Computed properties of Zn6Ta3VO16 (Cm)

Zn6Ta3VO16 was built from Zn3V2O8 (Cmce) by replacing 75% of the V by Ta in an ordered pattern.

Structure relaxed by HSE06 in a DFT program. Relaxed separately: r2SCAN and r2SCAN+D3(BJ)-ATM.

Computing times, on virtual CPUs of a shared AMD EPYC server
Method | k-points | One run
HSE06 | 3×3×2 | 89 s on 2 CPUs
r2SCAN | 4×4×3 | 2 min on 1 CPU
r2SCAN+D3(BJ)-ATM | 4×4×3 | 94 s on 1 CPU
One run is the wall time to compute the 26-atom cell from scratch, at fixed geometry with those k-points, plus any analysis of its bands, orbitals and charges, which differs between methods. Semilocal runs correct the energies, forces and stresses of HSE06 for a coarse k-mesh, and a single run's time leaves them out.

The HSE06 k-mesh is coarse, which can put its gap about 0.05 eV off.

data_Zn6Ta3VO16
_symmetry_space_group_name_H-M 'Cm'
_symmetry_Int_Tables_number 8
_cell_length_a 11.96
_cell_length_b 6.193
_cell_length_c 8.451
_cell_angle_alpha 90
_cell_angle_beta 90.51
_cell_angle_gamma 90
loop_
_atom_site_label
_atom_site_fract_x
_atom_site_fract_y
_atom_site_fract_z
O1 0.9993 0 0.2427
O2 0.9993 0 0.7606
O3 0.4981 0 0.7412
O4 0.5123 0 0.2478
O5 0.2427 0 0.7759
O6 0.7467 0 0.2251
O7 0.2572 0 0.2658
O8 0.7456 0 0.7295
O9 0.1169 0.237 0.5092
O10 0.3845 0.2601 0.4884
O11 0.3829 0.2431 0.0087
O12 0.1151 0.2781 0.0012
Ta1 0.1252 0 0.3796
Ta2 0.877 0 0.6158
Ta3 0.3778 0 0.8853
V1 0.6241 0 0.1177
Zn1 0.9982 0 0.0027
Zn2 0.5049 0 0.4932
Zn3 0.1345 0.253 0.7543
Zn4 0.3619 0.254 0.2467

Band gap (eV): HSE06 gives 5.04, r2SCAN gives 3.51, r2SCAN+D3(BJ)-ATM gives 3.49
Formation energy (eV/atom): HSE06 gives −2.147, r2SCAN gives −2.277, r2SCAN+D3(BJ)-ATM gives −2.286
Volume per atom (Å³): HSE06 gives 12.04, r2SCAN gives 11.87, r2SCAN+D3(BJ)-ATM gives 11.77
Harmonic-mean hole mass (m_e): r2SCAN+D3(BJ)-ATM gives 2.23

In HSE06 the gap is nearly direct.

At 0 K, HSE06 finds no imaginary vibration at the zone centre.